Relaxed structures: UIr2

In UIr2, one U atom in 8 was replaced by Y, Zr or La. All runs used one cell of 24 atoms, in which the atoms and the lattice relaxed.

UIr2 (Fd-3m), spin-polarized, relaxed in LDA (doubtful):
{"group": "Fd-3m", "origin": 2, "cell": {"a": 7.387}, "sites": [["Ir", "16c", 0, 0, 0], ["U", "8b", 0.125, 0.125, 0.625]]}

Y substituting for U in UIr2 (Fd-3m), 1 in 8, spin-polarized, relaxed in PBEsol:
{"group": "P-43m", "cell": {"a": 7.44}, "sites": [["Ir", "4e", 0.125, 0.125, 0.125], ["Ir", "12i", 0.1234, 0.3742, 0.3742], ["U", "3d", 0, 0, 0.5], ["U", "4e", 0.2454, 0.2454, 0.7546], ["Y", "1b", 0.5, 0.5, 0.5]]}

Zr substituting for U in UIr2 (Fd-3m), 1 in 8, spin-polarized, relaxed in PBEsol:
{"group": "P-43m", "cell": {"a": 7.422}, "sites": [["Ir", "4e", 0.1251, 0.1251, 0.1251], ["Ir", "12i", 0.1269, 0.3759, 0.3759], ["U", "3d", 0, 0, 0.5], ["U", "4e", 0.2479, 0.2479, 0.7521], ["Zr", "1b", 0.5, 0.5, 0.5]]}

La substituting for U in UIr2 (Fd-3m), 1 in 8, spin-polarized, relaxed in PBEsol:
{"group": "P-43m", "cell": {"a": 7.459}, "sites": [["Ir", "4e", 0.1249, 0.1249, 0.1249], ["Ir", "12i", 0.1195, 0.3724, 0.3724], ["La", "1b", 0.5, 0.5, 0.5], ["U", "3d", 0, 0, 0.5], ["U", "4e", 0.2452, 0.2452, 0.7548]]}

La substituting for U in UIr2 (Fd-3m), 1 in 8, spin-polarized, relaxed in LDA:
{"group": "P-43m", "cell": {"a": 7.414}, "sites": [["Ir", "4e", 0.1249, 0.1249, 0.1249], ["Ir", "12i", 0.1197, 0.3725, 0.3725], ["La", "1b", 0.5, 0.5, 0.5], ["U", "3d", 0, 0, 0.5], ["U", "4e", 0.2449, 0.2449, 0.7551]]}
